Relaxed structures: HfNi2Si2

Films of HfNi2Si2 with (100) faces were cut to different thicknesses. Each has the bulk's composition, and bare surfaces. The in-plane lattice was held at the bulk's, and all atoms relaxed.

The (100) surface of HfNi2Si2 (I4/mmm), 3.7 Å film, relaxed in PBEsol (VASP):
10
Lattice="3.7111 0 0 0 9.6041 0 0 0 14.8552" pbc="T T F"
Si 1.856 1.294 6.236
Si 1.856 8.31 6.236
Ni 0 2.455 6.605
Ni 0 7.149 6.605
Hf 1.856 4.802 7.163
Hf 0 0 7.692
Ni 1.856 2.347 8.25
Ni 1.856 7.257 8.25
Si 0 3.508 8.619
Si 0 6.096 8.619
